Computed properties of La6CoSn2 (P-62m)

The starting structure is a calculated one from the Alexandria database (agm002264162).

Our DFT code relaxed the cell in r2SCAN, with our DFT code's soft PAW datasets, plane waves to 500 eV, Gaussian smearing of 0.1 eV. A copy was also relaxed with the hybrid HSE06 (our DFT code), PBEsol (our DFT code) and the machine-learned potential PET-OMat-S.

Computing times, on virtual CPUs of a shared AMD EPYC server
Method | k-points | One run
r2SCAN (our DFT code) | 4×4×7 | 75 s on 1 CPU
r2SCAN (VASP) | 4×4×7 | not given
PBEsol (our DFT code) | 4×4×7 | 50 s on 1 CPU
v2-sregTM (VASP) | 4×4×7 | not given
r2SCAN+rVV10 (our DFT code) | 4×4×7 | 50 s on 1 CPU
HSE06 (our DFT code) | 4×4×7 | 96 s on 6 CPUs
PET-OMat-S | n/a | under 1 s on 1 CPU
One run is the wall time to compute the 9-atom cell from scratch, at fixed geometry with those k-points, plus any analysis of its bands, orbitals and charges, which differs between methods.

The properties listed below are for a state with no moment on Co. HSE06 tends to make a metal's bands too wide and its moments too large, so a GGA is often nearer to measurement. The density of states is a broadened average over interpolated bands, and can be 20% or more from the value at the Fermi level itself. The k-mesh alone can make changes of about 3% in the density of states, so its trend here is hardly resolved.

Formation energy (eV/atom): r2SCAN gives −0.473, HSE06 gives −0.418, PBEsol gives −0.455, PET-OMat-S gives −0.448
Volume per atom (Å³): r2SCAN gives 30.85, HSE06 gives 30.91, PBEsol gives 29.02, PET-OMat-S gives 30.84
Bulk modulus (GPa): PBEsol gives 50, PET-OMat-S gives 41
Density of states at E_F (states/eV per atom): r2SCAN gives 1.27, HSE06 gives 1.02, PBEsol gives 1.27
Shear modulus (GPa): PBEsol gives 18, PET-OMat-S gives 12
Debye temperature from elasticity (K): PBEsol gives 170, PET-OMat-S gives 141
Highest phonon at Γ (cm⁻¹): PBEsol gives 135, PET-OMat-S gives 122

It has no band gap in r2SCAN. It has none in HSE06 either.

At 0 K, PBEsol finds no imaginary vibration at the zone centre, though HSE06 finds it unstable, with imaginary vibration at the zone centre (down to 43i cm⁻¹).

The crystal is hexagonal, P-62m (No. 189), with a = 8.464 Å, c = 4.475 Å. Its sites are Co 1a (0, 0, 0); Sn 2d (1/3, 2/3, 1/2); La 3f (0, 0.4229, 0), 3g (0, 0.7798, 1/2).